Relaxed structures: Ba6HfO8

Hydrostatic pressure was applied to Ba6HfO8. The atoms and the lattice relaxed at each pressure.

Ba6HfO8 (Fm-3m), relaxed in r2SCAN:
{"group": "Fm-3m", "cell": {"a": 10.761}, "sites": [["Ba", "24d", 0, 0.25, 0.25], ["Hf", "4a", 0, 0, 0], ["O", "8c", 0.25, 0.25, 0.25], ["O", "24e", 0, 0, 0.1993]]}

Ba6HfO8 (Fm-3m), at 1 GPa, relaxed in r2SCAN:
{"group": "Fm-3m", "cell": {"a": 10.719}, "sites": [["Ba", "24d", 0, 0.25, 0.25], ["Hf", "4a", 0, 0, 0], ["O", "8c", 0.25, 0.25, 0.25], ["O", "24e", 0, 0, 0.1997]]}

Ba6HfO8 (Fm-3m), at 1 GPa, relaxed in PBEsol:
{"group": "Fm-3m", "cell": {"a": 10.621}, "sites": [["Ba", "24d", 0, 0.25, 0.25], ["Hf", "4a", 0, 0, 0], ["O", "8c", 0.25, 0.25, 0.25], ["O", "24e", 0, 0, 0.2009]]}

Ba6HfO8 (Fm-3m), at 2 GPa, relaxed in r2SCAN:
{"group": "Fm-3m", "cell": {"a": 10.678}, "sites": [["Ba", "24d", 0, 0.25, 0.25], ["Hf", "4a", 0, 0, 0], ["O", "8c", 0.25, 0.25, 0.25], ["O", "24e", 0, 0, 0.2001]]}

Ba6HfO8 (Fm-3m), at 2 GPa, relaxed in PBEsol:
{"group": "Fm-3m", "cell": {"a": 10.58}, "sites": [["Ba", "24d", 0, 0.25, 0.25], ["Hf", "4a", 0, 0, 0], ["O", "8c", 0.25, 0.25, 0.25], ["O", "24e", 0, 0, 0.2013]]}

Ba6HfO8 (Fm-3m), at 4 GPa, relaxed in r2SCAN:
{"group": "Fm-3m", "cell": {"a": 10.602}, "sites": [["Ba", "24d", 0, 0.25, 0.25], ["Hf", "4a", 0, 0, 0], ["O", "8c", 0.25, 0.25, 0.25], ["O", "24e", 0, 0, 0.2008]]}

Ba6HfO8 (Fm-3m), at 4 GPa, relaxed in PBEsol:
{"group": "Fm-3m", "cell": {"a": 10.506}, "sites": [["Ba", "24d", 0, 0.25, 0.25], ["Hf", "4a", 0, 0, 0], ["O", "8c", 0.25, 0.25, 0.25], ["O", "24e", 0, 0, 0.202]]}
